Relaxed structures: MnSb

In MnSb, a fraction x of the Sb atoms was replaced by As. Every composition used one cell of 8 atoms with 4 of these sites, and the atoms and the lattice relaxed.

MnSb (P63/mmc), spin-polarized, relaxed in PBE (VASP):
{"group": "P6_3/mmc", "cell": {"a": 4.096, "c": 5.594}, "sites": [["Mn", "2a", 0, 0, 0], ["Sb", "2c", "1/3", "2/3", 0.25]]}

Mn2SbAs (P-6m2), spin-polarized, relaxed in PBE (VASP):
{"group": "P-6m2", "cell": {"a": 3.837, "c": 5.656}, "sites": [["As", "1e", "2/3", "1/3", 0], ["Mn", "2g", 0, 0, 0.2298], ["Sb", "1d", "1/3", "2/3", 0.5]]}

MnAs (P63/mmc), spin-polarized, relaxed in PBE (VASP):
{"group": "P6_3/mmc", "cell": {"a": 3.651, "c": 5.5}, "sites": [["As", "2c", "1/3", "2/3", 0.25], ["Mn", "2a", 0, 0, 0]]}
